Monoclinic Sn3GeBi2I2 from first principles

This crystal was modelled from Ge2AsI (Pmn21; itself made from SnS by substitution) by replacing 75% of the Ge by Sn in an ordered pattern, then replacing As by Bi.

How was it computed?
rVV10: plane-wave DFT (our DFT code), gave the structure
LDA: plane-wave DFT (VASP), relaxed for itself

Computing times, on virtual CPUs of a shared Intel Xeon (Granite Rapids) server
Method | k-points | One run
rVV10 (our DFT code) | 9×3×7 | 2.9 min on 2 CPUs
LDA (VASP) | 9×3×7 | not given
r2SCAN (our DFT code) | 9×3×7 | 3.6 min on 1 CPU
One run is the wall time to compute the 8-atom cell from scratch, at fixed geometry with those k-points, plus any analysis of its bands, orbitals and charges, which differs between methods.

The density of states is a broadened average over interpolated bands, and can be 20% or more from the value at the Fermi level itself. The orbitals' densities at the program's own Fermi level add up to more than the rVV10 density of states. Two such values in three are over 10% too low, and some by half. The formation energy's elemental references include the I2 molecule. The geometry comes from the rVV10 functional, which tends to make lattice constants too large, by up to about 3%.

Where are the atoms?
The crystal is monoclinic (Pm). Its primitive cell in POSCAR format:
Sn3GeBi2I2
1.0
4.4471 0 0
0 12.2323 0.0538
0 0.0208 5.1112
Sn Ge Bi I
3 1 2 2
Direct
0 0.1981 0.3871
0.5 0.3658 0.6149
0.5 0.7935 0.8851
0 0.6336 0.1125
0 0.4034 0.0022
0.5 0.607 0.4704
0.5 0.0972 0.013
0 0.9014 0.5149

What does the calculation predict?
Property | rVV10 | LDA
Formation energy (eV/atom) | −0.234 | −0.220
Volume per atom (Å³) | 34.75 | 30.67
Density of states at E_F (states/eV per atom) | 0.08 | 0.11

It has no band gap in rVV10, and the states at the Fermi level are mainly Sn p and Bi p.